Relaxed structures: AlB2N3

In AlB2N3, every Al atom was replaced by Sc or In. Each began in the structure of AlB2N3, and the atoms and the lattice relaxed within its symmetry.

AlB2N3 (C2/m), unstable to distortion according to a learned potential, relaxed in rVV10:
{"group": "C2/m", "cell": {"a": 13.928, "b": 2.672, "c": 8.549, "beta": 125.78}, "sites": [["Al", "4i", 0.0649, 0.5, 0.3783], ["B", "4i", 0.1069, 0, 0.9705], ["B", "4i", 0.2398, 0, 0.7291], ["N", "4i", 0.059, 0.5, 0.8732], ["N", "4i", 0.1364, 0, 0.5347], ["N", "4i", 0.2072, 0, 0.1729]]}

ScB2N3 (C2/m), unstable to distortion according to a learned potential, relaxed in rVV10:
{"group": "C2/m", "cell": {"a": 11.373, "b": 2.616, "c": 7.918, "beta": 111.3}, "sites": [["B", "4i", 0.1304, 0, 0.0268], ["B", "4i", 0.2424, 0, 0.696], ["N", "4i", 0.1071, 0.5, 0.9368], ["N", "4i", 0.1146, 0, 0.5782], ["N", "4i", 0.1843, 0, 0.2367], ["Sc", "4i", 0.0212, 0.5, 0.339]]}

InB2N3 (C2/m), unstable to distortion according to a learned potential, relaxed in rVV10:
{"group": "C2/m", "cell": {"a": 13.478, "b": 2.691, "c": 8.585, "beta": 120.07}, "sites": [["B", "4i", 0.124, 0, 0.019], ["B", "4i", 0.232, 0, 0.7079], ["In", "4i", 0.0177, 0.5, 0.3487], ["N", "4i", 0.0876, 0.5, 0.9316], ["N", "4i", 0.1145, 0, 0.5677], ["N", "4i", 0.211, 0, 0.2113]]}

ScB2N3 (C2/m), held on the lattice of AlB2N3, relaxed in rVV10:
{"group": "C2/m", "cell": {"a": 13.929, "b": 2.672, "c": 8.549, "beta": 125.78}, "sites": [["B", "4i", 0.1552, 0, 0.0492], ["B", "4i", 0.188, 0, 0.641], ["N", "4i", 0.1002, 0.5, 0.9675], ["N", "4i", 0.108, 0, 0.4409], ["N", "4i", 0.2415, 0.5, 0.7473], ["Sc", "4i", 0.0845, 0.5, 0.2575]]}
